Relaxed structures: MnNi5P

In MnNi5P, every Ni atom was replaced by Co, Cu or Pd. Each began in the structure of MnNi5P, and the atoms and the lattice relaxed within its symmetry.

MnPd5P (P4/mmm), held on the lattice of MnNi5P, spin-polarized, relaxed in PBEsol (VASP):
{"group": "P4/mmm", "cell": {"a": 3.553, "c": 6.175}, "sites": [["Mn", "1a", 0, 0, 0], ["P", "1d", 0.5, 0.5, 0.5], ["Pd", "1c", 0.5, 0.5, 0], ["Pd", "4i", 0, 0.5, 0.2887]]}
